Relaxed structures: GeO2

In GeO2, one Ge atom in 16 was replaced by Ru, W or Ir. All runs used one cell of 48 atoms, in which the atoms and the lattice relaxed.

Ru substituting for Ge in GeO2 (P42/mnm), 1 in 16, spin-polarized, relaxed in r2SCAN:
{"group": "Fmmm", "cell": {"a": 11.559, "b": 12.479, "c": 12.505}, "sites": [["Ge", "4b", 0, 0, 0.5], ["Ge", "8c", 0, 0.25, 0.25], ["Ge", "8f", 0.25, 0.25, 0.25], ["Ge", "8g", 0.247, 0, 0.5], ["Ge", "16n", 0.1257, 0, 0.2518], ["Ge", "16o", 0.1254, 0.25, 0], ["O", "8i", 0, 0, 0.1564], ["O", "8i", 0, 0, 0.3478], ["O", "16j", 0.25, 0.25, 0.0975], ["O", "16m", 0, 0.2484, 0.0967], ["O", "16n", 0.25, 0, 0.1533], ["O", "16o", 0.1236, 0.0972, 0.5], ["O", "16o", 0.132, 0.0986, 0], ["O", "32p", 0.1249, 0.153, 0.2504], ["Ru", "4a", 0, 0, 0]]}

Ru substituting for Ge in GeO2 (P42/mnm), 1 in 16, spin-polarized, relaxed in PBEsol:
{"group": "Fmmm", "cell": {"a": 11.612, "b": 12.523, "c": 12.547}, "sites": [["Ge", "4b", 0, 0, 0.5], ["Ge", "8c", 0, 0.25, 0.25], ["Ge", "8f", 0.25, 0.25, 0.25], ["Ge", "8g", 0.247, 0, 0.5], ["Ge", "16n", 0.1256, 0, 0.2516], ["Ge", "16o", 0.1253, 0.2498, 0], ["O", "8i", 0, 0, 0.1557], ["O", "8i", 0, 0, 0.3474], ["O", "16j", 0.25, 0.25, 0.0972], ["O", "16m", 0, 0.2486, 0.0966], ["O", "16n", 0.25, 0, 0.1535], ["O", "16o", 0.1236, 0.0971, 0.5], ["O", "16o", 0.1307, 0.0979, 0], ["O", "32p", 0.1248, 0.1532, 0.2503], ["Ru", "4a", 0, 0, 0]]}

Ru substituting for Ge in GeO2 (P42/mnm), 1 in 16, spin-polarized, relaxed in HISS:
{"group": "Fmmm", "cell": {"a": 11.458, "b": 12.376, "c": 12.402}, "sites": [["Ge", "4b", 0, 0, 0.5], ["Ge", "8c", 0, 0.25, 0.25], ["Ge", "8f", 0.25, 0.25, 0.25], ["Ge", "8g", 0.2471, 0, 0.5], ["Ge", "16n", 0.1257, 0, 0.2518], ["Ge", "16o", 0.1254, 0.2499, 0], ["O", "8i", 0, 0, 0.1561], ["O", "8i", 0, 0, 0.3477], ["O", "16j", 0.25, 0.25, 0.0975], ["O", "16m", 0, 0.2485, 0.0967], ["O", "16n", 0.25, 0, 0.3467], ["O", "16o", 0.1237, 0.0972, 0.5], ["O", "16o", 0.1319, 0.0986, 0], ["O", "32p", 0.1249, 0.153, 0.2504], ["Ru", "4a", 0, 0, 0]]}

Ru substituting for Ge in GeO2 (P42/mnm), 1 in 16, spin-polarized, relaxed in HSE06:
{"group": "Fmmm", "cell": {"a": 11.523, "b": 12.469, "c": 12.494}, "sites": [["Ge", "4b", 0, 0, 0.5], ["Ge", "8c", 0, 0.25, 0.25], ["Ge", "8f", 0.25, 0.25, 0.25], ["Ge", "8g", 0.2471, 0, 0.5], ["Ge", "16n", 0.1257, 0, 0.2517], ["Ge", "16o", 0.1254, 0.2498, 0], ["O", "8i", 0, 0, 0.1559], ["O", "8i", 0, 0, 0.3474], ["O", "16j", 0.25, 0.25, 0.0973], ["O", "16m", 0, 0.2485, 0.0966], ["O", "16n", 0.25, 0, 0.3465], ["O", "16o", 0.1236, 0.097, 0.5], ["O", "16o", 0.1316, 0.0983, 0], ["O", "32p", 0.1249, 0.1532, 0.2504], ["Ru", "4a", 0, 0, 0]]}

W substituting for Ge in GeO2 (P42/mnm), 1 in 16, spin-polarized, relaxed in r2SCAN:
{"group": "Fmmm", "cell": {"a": 11.593, "b": 12.509, "c": 12.532}, "sites": [["Ge", "4b", 0, 0, 0.5], ["Ge", "8c", 0, 0.25, 0.25], ["Ge", "8f", 0.25, 0.25, 0.25], ["Ge", "8g", 0.2461, 0, 0.5], ["Ge", "16n", 0.1258, 0, 0.2532], ["Ge", "16o", 0.1259, 0.2493, 0.5], ["O", "8i", 0, 0, 0.1575], ["O", "8i", 0, 0, 0.3489], ["O", "16j", 0.25, 0.25, 0.0977], ["O", "16m", 0, 0.2479, 0.0965], ["O", "16n", 0.2497, 0, 0.1533], ["O", "16o", 0.1233, 0.0971, 0.5], ["O", "16o", 0.1341, 0.0999, 0], ["O", "32p", 0.1247, 0.153, 0.2507], ["W", "4a", 0, 0, 0]]}

W substituting for Ge in GeO2 (P42/mnm), 1 in 16, spin-polarized, relaxed in PBEsol (doubtful):
{"group": "Fmmm", "cell": {"a": 11.695, "b": 12.533, "c": 12.584}, "sites": [["Ge", "4b", 0, 0, 0.5], ["Ge", "8c", 0, 0.25, 0.25], ["Ge", "8f", 0.25, 0.25, 0.25], ["Ge", "8g", 0.2448, 0, 0.5], ["Ge", "16n", 0.1263, 0, 0.2532], ["Ge", "16o", 0.1254, 0.2497, 0.5], ["O", "8i", 0, 0, 0.1551], ["O", "8i", 0, 0, 0.3473], ["O", "16j", 0.25, 0.25, 0.0974], ["O", "16m", 0, 0.2482, 0.0967], ["O", "16n", 0.2496, 0, 0.1536], ["O", "16o", 0.1224, 0.0972, 0.5], ["O", "16o", 0.1306, 0.0974, 0], ["O", "32p", 0.1246, 0.1529, 0.2501], ["W", "4a", 0, 0, 0]]}

W substituting for Ge in GeO2 (P42/mnm), 1 in 16, spin-polarized, relaxed in HISS:
{"group": "Fmmm", "cell": {"a": 11.485, "b": 12.406, "c": 12.432}, "sites": [["Ge", "4b", 0, 0, 0.5], ["Ge", "8c", 0, 0.25, 0.25], ["Ge", "8f", 0.25, 0.25, 0.25], ["Ge", "8g", 0.2463, 0, 0.5], ["Ge", "16n", 0.1258, 0, 0.2532], ["Ge", "16o", 0.1261, 0.2493, 0.5], ["O", "8i", 0, 0, 0.1585], ["O", "8i", 0, 0, 0.3491], ["O", "16j", 0.25, 0.25, 0.0979], ["O", "16m", 0, 0.2479, 0.0965], ["O", "16n", 0.2497, 0, 0.1534], ["O", "16o", 0.1234, 0.0971, 0.5], ["O", "16o", 0.135, 0.1005, 0], ["O", "32p", 0.1247, 0.1531, 0.2509], ["W", "4a", 0, 0, 0]]}

W substituting for Ge in GeO2 (P42/mnm), 1 in 16, spin-polarized, relaxed in HSE06:
{"group": "Fmmm", "cell": {"a": 11.541, "b": 12.494, "c": 12.52}, "sites": [["Ge", "4b", 0, 0, 0.5], ["Ge", "8c", 0, 0.25, 0.25], ["Ge", "8f", 0.25, 0.25, 0.25], ["Ge", "8g", 0.2464, 0, 0.5], ["Ge", "16n", 0.1257, 0, 0.253], ["Ge", "16o", 0.1261, 0.2496, 0.5], ["O", "8i", 0, 0, 0.1582], ["O", "8i", 0, 0, 0.3489], ["O", "16j", 0.25, 0.25, 0.0977], ["O", "16m", 0, 0.2479, 0.0963], ["O", "16n", 0.2498, 0, 0.1536], ["O", "16o", 0.1234, 0.097, 0.5], ["O", "16o", 0.1348, 0.1003, 0], ["O", "32p", 0.1247, 0.1533, 0.2509], ["W", "4a", 0, 0, 0]]}

Ir substituting for Ge in GeO2 (P42/mnm), 1 in 16, spin-polarized, relaxed in r2SCAN:
{"group": "Fmmm", "cell": {"a": 11.572, "b": 12.485, "c": 12.499}, "sites": [["Ge", "4b", 0, 0, 0.5], ["Ge", "8c", 0, 0.25, 0.25], ["Ge", "8f", 0.25, 0.25, 0.25], ["Ge", "8g", 0.2466, 0, 0.5], ["Ge", "16n", 0.1259, 0, 0.2518], ["Ge", "16o", 0.1254, 0.25, 0.5], ["Ir", "4a", 0, 0, 0], ["O", "8i", 0, 0, 0.1561], ["O", "8i", 0, 0, 0.3475], ["O", "16j", 0.25, 0.25, 0.0975], ["O", "16m", 0, 0.2482, 0.0967], ["O", "16n", 0.2498, 0, 0.3467], ["O", "16o", 0.1234, 0.0972, 0.5], ["O", "16o", 0.1332, 0.0991, 0], ["O", "32p", 0.1248, 0.153, 0.2505]]}

Ir substituting for Ge in GeO2 (P42/mnm), 1 in 16, spin-polarized, relaxed in PBEsol:
{"group": "Fmmm", "cell": {"a": 11.626, "b": 12.531, "c": 12.54}, "sites": [["Ge", "4b", 0, 0, 0.5], ["Ge", "8c", 0, 0.25, 0.25], ["Ge", "8f", 0.25, 0.25, 0.25], ["Ge", "8g", 0.2466, 0, 0.5], ["Ge", "16n", 0.1259, 0, 0.2515], ["Ge", "16o", 0.1253, 0.2499, 0], ["Ir", "4a", 0, 0, 0], ["O", "8i", 0, 0, 0.1552], ["O", "8i", 0, 0, 0.3469], ["O", "16j", 0.25, 0.25, 0.0972], ["O", "16m", 0, 0.2484, 0.0966], ["O", "16n", 0.2498, 0, 0.3465], ["O", "16o", 0.1233, 0.097, 0.5], ["O", "16o", 0.1322, 0.0985, 0], ["O", "32p", 0.1248, 0.1532, 0.2503]]}

Ir substituting for Ge in GeO2 (P42/mnm), 1 in 16, spin-polarized, relaxed in HISS:
{"group": "Fmmm", "cell": {"a": 11.47, "b": 12.384, "c": 12.397}, "sites": [["Ge", "4b", 0, 0, 0.5], ["Ge", "8c", 0, 0.25, 0.25], ["Ge", "8f", 0.25, 0.25, 0.25], ["Ge", "8g", 0.2467, 0, 0.5], ["Ge", "16n", 0.1259, 0, 0.2517], ["Ge", "16o", 0.1255, 0.2499, 0.5], ["Ir", "4a", 0, 0, 0], ["O", "8i", 0, 0, 0.156], ["O", "8i", 0, 0, 0.3475], ["O", "16j", 0.25, 0.25, 0.0975], ["O", "16m", 0, 0.2483, 0.0967], ["O", "16n", 0.2498, 0, 0.3466], ["O", "16o", 0.1235, 0.0972, 0.5], ["O", "16o", 0.1331, 0.0991, 0], ["O", "32p", 0.1248, 0.153, 0.2505]]}

Ir substituting for Ge in GeO2 (P42/mnm), 1 in 16, spin-polarized, relaxed in HSE06:
{"group": "Fmmm", "cell": {"a": 11.536, "b": 12.477, "c": 12.488}, "sites": [["Ge", "4b", 0, 0, 0.5], ["Ge", "8c", 0, 0.25, 0.25], ["Ge", "8f", 0.25, 0.25, 0.25], ["Ge", "8g", 0.2467, 0, 0.5], ["Ge", "16n", 0.1259, 0, 0.2516], ["Ge", "16o", 0.1254, 0.2499, 0], ["Ir", "4a", 0, 0, 0], ["O", "8i", 0, 0, 0.1556], ["O", "8i", 0, 0, 0.347], ["O", "16j", 0.25, 0.25, 0.0973], ["O", "16m", 0, 0.2484, 0.0965], ["O", "16n", 0.2498, 0, 0.3465], ["O", "16o", 0.1234, 0.097, 0.5], ["O", "16o", 0.1329, 0.0988, 0], ["O", "32p", 0.1248, 0.1532, 0.2504]]}
